Crystal record: ZrSi2O6 (C2/m)

ZrSi2O6 was derived from ZrTi2O6 (Cm) by replacing Ti by Si.

Structure relaxed by r2SCAN in our DFT code. Also run on that structure: the hybrid HSE06 (our DFT code). Relaxed separately: PBEsol (our DFT code).

Computing times, on virtual CPUs of a shared AMD EPYC server
Method | k-points | One run
r2SCAN (our DFT code) | 8×8×5 | 57 s on 1 CPU
PBEsol (our DFT code) | 8×8×5 | 40 s on 1 CPU
OFR2 (VASP) | 8×8×5 | not given
HSE06 (our DFT code) | 5×5×3 | 37 s on 1 CPU
r2SCANh (our DFT code) | 5×5×3 | 54 s on 1 CPU
RPA@r2SCAN (VASP) | n/a | not given
HSE06+BSE (VASP) | 7×7×4 | not given
One run is the wall time to compute the 9-atom cell from scratch, at fixed geometry with those k-points, plus any analysis of its bands, orbitals and charges, which differs between methods. The time of a method with +BSE in its name includes its semilocal bands and screening, but not the run whose gap it borrows. The RPA's time for a cell covers about twenty starts of its program, on the primitive cell and several k-meshes, which count as one run.

A machine-learned potential finds that this structure, once disturbed, distorts and gains at least 13 meV per atom.

{"space_group": "C2/m (No. 12)", "abc_angstrom": [8.92, 3.449, 6.442], "angles": [90, 117.66, 90], "sites": [["O", "4i", 0.2031, 0, 0.0696], ["O", "4i", 0.1593, 0, 0.627], ["O", "4i", 0.5202, 0, 0.1875], ["Si", "4i", 0.6715, 0, 0.0927], ["Zr", "2d", 0, 0.5, 0.5]]}

Zr has 6 O at 2.10 to 2.14 Å; Si has 6 O at 1.72 to 1.85 Å.

Property | r2SCAN | HSE06 | PBEsol
Band gap (eV) | 4.35 | 5.57 | 3.83
Formation energy (eV/atom) | −3.121 | n/a | −2.981
Volume per atom (Å³) | 9.75 | n/a | 9.77
Mean static permittivity | 25.1 | n/a | 33.5
Bulk modulus (GPa) | n/a | n/a | 229
Mean electronic permittivity | 3.78 | n/a | 4.10

In r2SCAN the gap is direct; the valence edge is mainly O p; the conduction edge is mainly Zr d. Excitons were added by the Bethe-Salpeter equation (HSE06+BSE, in VASP), on PBEsol bands moved rigidly to the gap of HSE06. In tests, such excitons' binding energies lay up to 35% above those of published calculations. The ions are held still. In a polar crystal their screening weakens the real binding, at times severalfold if it is well under 1 eV. The equation's k-mesh and limited bands can put its refractive index 5% off, or 10% near the absorption edge. HSE06's gap is often 1 to 3 eV too narrow in a wide-gap crystal, and about 1 eV in a thin film, which puts the excitons too low by as much, and an index up to 15% too high. In HSE06+BSE, the lowest direct exciton's binding energy is 0.77 eV, the lowest bright exciton's energy is 4.89 eV and the mean refractive index at 589 nm is 2.03. The binding energy counts from the smallest direct gap, and that exciton is dark or weak.

At 0 K, r2SCAN finds no imaginary vibration at the zone centre, though the machine-learned potential MACE-MPA-0 finds it unstable, with imaginary vibration in a supercell of 72 atoms (down to 82i cm⁻¹). The RPA's numerical error is about 5 meV per atom in a crystal with a clear gap and 15 in one without, or at times three times that, so it doesn't resolve smaller differences. In RPA@r2SCAN (VASP), at the r2SCAN geometry, this crystal's formation energy from the elements is −3.137 eV/atom.